Relaxed structures: CuAlS2

In CuAlS2, one Cu atom in 10 was replaced by V or Cr. All runs used one cell of 40 atoms, in which the atoms and the lattice relaxed.

V substituting for Cu in CuAlS2 (I-42d), 1 in 10, spin-polarized, relaxed in HSE06:
{"group": "I-4", "cell": {"a": 12.033, "c": 10.419}, "sites": [["Al", "2a", 0, 0, 0], ["Al", "2d", 0, 0.5, 0.75], ["Al", "8g", 0.1004, 0.798, 0.2503], ["Al", "8g", 0.1009, 0.3047, 0.5022], ["Cu", "2c", 0, 0.5, 0.25], ["Cu", "8g", 0.0985, 0.8006, 0.7486], ["Cu", "8g", 0.1016, 0.2978, 0.9986], ["S", "8g", 0.0459, 0.6469, 0.6255], ["S", "8g", 0.0499, 0.1637, 0.3736], ["S", "8g", 0.0516, 0.6529, 0.1238], ["S", "8g", 0.0532, 0.1438, 0.8734], ["S", "8g", 0.2454, 0.2489, 0.6256], ["V", "2b", 0, 0, 0.5]]}

V substituting for Cu in CuAlS2 (I-42d), 1 in 10, spin-polarized, relaxed in PBEsol:
{"group": "I-4", "cell": {"a": 11.822, "c": 10.416}, "sites": [["Al", "2a", 0, 0, 0], ["Al", "2d", 0, 0.5, 0.75], ["Al", "8g", 0.1009, 0.798, 0.2504], ["Al", "8g", 0.1011, 0.3049, 0.5028], ["Cu", "2c", 0, 0.5, 0.25], ["Cu", "8g", 0.0982, 0.8011, 0.7483], ["Cu", "8g", 0.1013, 0.298, 0.9987], ["S", "8g", 0.0477, 0.6507, 0.1242], ["S", "8g", 0.0503, 0.6491, 0.6255], ["S", "8g", 0.0512, 0.1481, 0.8737], ["S", "8g", 0.0518, 0.1594, 0.3742], ["S", "8g", 0.2486, 0.75, 0.8742], ["V", "2b", 0, 0, 0.5]]}

V substituting for Cu in CuAlS2 (I-42d), 1 in 10, spin-polarized, relaxed in r2SCAN:
{"group": "I-4", "cell": {"a": 11.928, "c": 10.427}, "sites": [["Al", "2a", 0, 0, 0], ["Al", "2d", 0, 0.5, 0.75], ["Al", "8g", 0.1005, 0.7978, 0.2502], ["Al", "8g", 0.1009, 0.3049, 0.5023], ["Cu", "2c", 0, 0.5, 0.25], ["Cu", "8g", 0.0985, 0.8007, 0.7488], ["Cu", "8g", 0.1017, 0.2979, 0.9984], ["S", "8g", 0.0479, 0.648, 0.6256], ["S", "8g", 0.0494, 0.6518, 0.1238], ["S", "8g", 0.0511, 0.1623, 0.3732], ["S", "8g", 0.0523, 0.1458, 0.8735], ["S", "8g", 0.2474, 0.25, 0.6255], ["V", "2b", 0, 0, 0.5]]}

V substituting for Cu in CuAlS2 (I-42d), 1 in 10, spin-polarized, relaxed in r2SCAN+rVV10:
{"group": "I-4", "cell": {"a": 11.888, "c": 10.398}, "sites": [["Al", "2a", 0, 0, 0], ["Al", "2d", 0, 0.5, 0.75], ["Al", "8g", 0.1006, 0.7977, 0.2502], ["Al", "8g", 0.101, 0.3052, 0.5025], ["Cu", "2c", 0, 0.5, 0.25], ["Cu", "8g", 0.0984, 0.8008, 0.7487], ["Cu", "8g", 0.1018, 0.2977, 0.9984], ["S", "8g", 0.0484, 0.6481, 0.6256], ["S", "8g", 0.049, 0.6517, 0.1238], ["S", "8g", 0.0513, 0.1622, 0.3733], ["S", "8g", 0.0521, 0.1461, 0.8735], ["S", "8g", 0.2478, 0.2503, 0.6256], ["V", "2b", 0, 0, 0.5]]}

Cr substituting for Cu in CuAlS2 (I-42d), 1 in 10, spin-polarized, relaxed in HSE06:
{"group": "I-4", "cell": {"a": 11.996, "c": 10.481}, "sites": [["Al", "2a", 0, 0, 0], ["Al", "2d", 0, 0.5, 0.75], ["Al", "8g", 0.0997, 0.3021, 0.5007], ["Al", "8g", 0.1004, 0.7984, 0.2486], ["Cr", "2b", 0, 0, 0.5], ["Cu", "2c", 0, 0.5, 0.25], ["Cu", "8g", 0.0989, 0.7984, 0.7522], ["Cu", "8g", 0.1012, 0.2993, 0.9996], ["S", "8g", 0.0457, 0.6474, 0.6256], ["S", "8g", 0.0504, 0.1617, 0.369], ["S", "8g", 0.0531, 0.652, 0.1235], ["S", "8g", 0.0531, 0.1448, 0.8751], ["S", "8g", 0.2443, 0.2473, 0.6245]]}

Cr substituting for Cu in CuAlS2 (I-42d), 1 in 10, spin-polarized, relaxed in PBEsol:
{"group": "I-4", "cell": {"a": 11.79, "c": 10.475}, "sites": [["Al", "2a", 0, 0, 0], ["Al", "2d", 0, 0.5, 0.75], ["Al", "8g", 0.0996, 0.3018, 0.5008], ["Al", "8g", 0.1008, 0.7987, 0.2487], ["Cr", "2b", 0, 0, 0.5], ["Cu", "2c", 0, 0.5, 0.25], ["Cu", "8g", 0.0989, 0.7982, 0.7522], ["Cu", "8g", 0.1008, 0.2995, 0.9998], ["S", "8g", 0.0494, 0.6499, 0.1239], ["S", "8g", 0.0499, 0.6494, 0.6255], ["S", "8g", 0.051, 0.149, 0.8753], ["S", "8g", 0.0524, 0.157, 0.3692], ["S", "8g", 0.2486, 0.2495, 0.6244]]}

Cr substituting for Cu in CuAlS2 (I-42d), 1 in 10, spin-polarized, relaxed in r2SCAN:
{"group": "I-4", "cell": {"a": 11.893, "c": 10.488}, "sites": [["Al", "2a", 0, 0, 0], ["Al", "2d", 0, 0.5, 0.75], ["Al", "8g", 0.0996, 0.3021, 0.5008], ["Al", "8g", 0.1005, 0.7983, 0.2484], ["Cr", "2b", 0, 0, 0.5], ["Cu", "2c", 0, 0.5, 0.25], ["Cu", "8g", 0.0989, 0.7982, 0.7525], ["Cu", "8g", 0.1012, 0.2994, 0.9996], ["S", "8g", 0.0477, 0.6484, 0.6257], ["S", "8g", 0.0512, 0.651, 0.1235], ["S", "8g", 0.0515, 0.1602, 0.3686], ["S", "8g", 0.0522, 0.1467, 0.8752], ["S", "8g", 0.2462, 0.2482, 0.6244]]}

Cr substituting for Cu in CuAlS2 (I-42d), 1 in 10, spin-polarized, relaxed in r2SCAN+rVV10:
{"group": "I-4", "cell": {"a": 11.851, "c": 10.462}, "sites": [["Al", "2a", 0, 0, 0], ["Al", "2d", 0, 0.5, 0.75], ["Al", "8g", 0.0995, 0.3021, 0.5008], ["Al", "8g", 0.1006, 0.7983, 0.2484], ["Cr", "2b", 0, 0, 0.5], ["Cu", "2c", 0, 0.5, 0.25], ["Cu", "8g", 0.0989, 0.7981, 0.7527], ["Cu", "8g", 0.1012, 0.2994, 0.9996], ["S", "8g", 0.0481, 0.6486, 0.6257], ["S", "8g", 0.0508, 0.6507, 0.1235], ["S", "8g", 0.0518, 0.1598, 0.3684], ["S", "8g", 0.052, 0.1471, 0.8753], ["S", "8g", 0.2465, 0.2484, 0.6243]]}
